Relaxed structures: RhGaSb

One point defect at a time was put into RhGaSb: Sb vacancy; Ga-on-Sb antisite; Rh-on-Sb antisite. The perfect cell has 24 atoms. Its lattice was held, and the atoms relaxed.

RhGaSb (F-43m), relaxed in PBEsol (VASP):
{"group": "F-43m", "cell": {"a": 6.1}, "sites": [["Ga", "4d", 0.25, 0.25, 0.75], ["Rh", "4a", 0, 0, 0], ["Sb", "4c", 0.25, 0.25, 0.25]]}

A neutral Sb vacancy in RhGaSb (F-43m), 24-atom cell, relaxed in r2SCAN (VASP):
{"group": "F-43m", "cell": {"a": 12.25}, "sites": [["Ga", "4c", 0.25, 0.25, 0.25], ["Ga", "4d", 0.25, 0.25, 0.75], ["Ga", "24f", 0, 0, 0.2419], ["Rh", "16e", 0.1256, 0.1256, 0.6256], ["Rh", "16e", 0.1284, 0.1284, 0.1284], ["Sb", "4b", 0, 0, 0.5], ["Sb", "24g", 0.0015, 0.25, 0.75]]}

A neutral Sb vacancy in RhGaSb (F-43m), 24-atom cell, relaxed in PBEsol (VASP):
{"group": "F-43m", "cell": {"a": 12.2}, "sites": [["Ga", "4c", 0.25, 0.25, 0.25], ["Ga", "4d", 0.25, 0.25, 0.75], ["Ga", "24f", 0, 0, 0.2416], ["Rh", "16e", 0.1253, 0.1253, 0.6253], ["Rh", "16e", 0.1281, 0.1281, 0.1281], ["Sb", "4b", 0, 0, 0.5], ["Sb", "24g", 0.0014, 0.25, 0.75]]}

A neutral Ga-on-Sb antisite in RhGaSb (F-43m), 24-atom cell, relaxed in r2SCAN (VASP):
{"group": "F-43m", "cell": {"a": 12.25}, "sites": [["Ga", "4a", 0, 0, 0], ["Ga", "4c", 0.25, 0.25, 0.25], ["Ga", "4d", 0.25, 0.25, 0.75], ["Ga", "24f", 0, 0, 0.2435], ["Rh", "16e", 0.1234, 0.1234, 0.1234], ["Rh", "16e", 0.1241, 0.1241, 0.6241], ["Sb", "4b", 0, 0, 0.5], ["Sb", "24g", 0.0006, 0.25, 0.75]]}

A neutral Ga-on-Sb antisite in RhGaSb (F-43m), 24-atom cell, relaxed in PBEsol (VASP):
{"group": "F-43m", "cell": {"a": 12.2}, "sites": [["Ga", "4a", 0, 0, 0], ["Ga", "4c", 0.25, 0.25, 0.25], ["Ga", "4d", 0.25, 0.25, 0.75], ["Ga", "24f", 0, 0, 0.244], ["Rh", "16e", 0.1235, 0.1235, 0.1235], ["Rh", "16e", 0.1241, 0.1241, 0.6241], ["Sb", "4b", 0, 0, 0.5], ["Sb", "24g", 0.0005, 0.25, 0.75]]}

A neutral Rh-on-Sb antisite in RhGaSb (F-43m), 24-atom cell, relaxed in r2SCAN (VASP):
{"group": "F-43m", "cell": {"a": 12.25}, "sites": [["Ga", "4c", 0.25, 0.25, 0.25], ["Ga", "4d", 0.25, 0.25, 0.75], ["Ga", "24f", 0, 0, 0.2405], ["Rh", "4a", 0, 0, 0], ["Rh", "16e", 0.1227, 0.1227, 0.1227], ["Rh", "16e", 0.1245, 0.1245, 0.6245], ["Sb", "4b", 0, 0, 0.5], ["Sb", "24g", 0.0011, 0.25, 0.25]]}

A neutral Rh-on-Sb antisite in RhGaSb (F-43m), 24-atom cell, relaxed in PBEsol (VASP):
{"group": "F-43m", "cell": {"a": 12.2}, "sites": [["Ga", "4c", 0.25, 0.25, 0.25], ["Ga", "4d", 0.25, 0.25, 0.75], ["Ga", "24f", 0, 0, 0.2404], ["Rh", "4a", 0, 0, 0], ["Rh", "16e", 0.1225, 0.1225, 0.1225], ["Rh", "16e", 0.1243, 0.1243, 0.6243], ["Sb", "4b", 0, 0, 0.5], ["Sb", "24g", 0.0012, 0.25, 0.25]]}
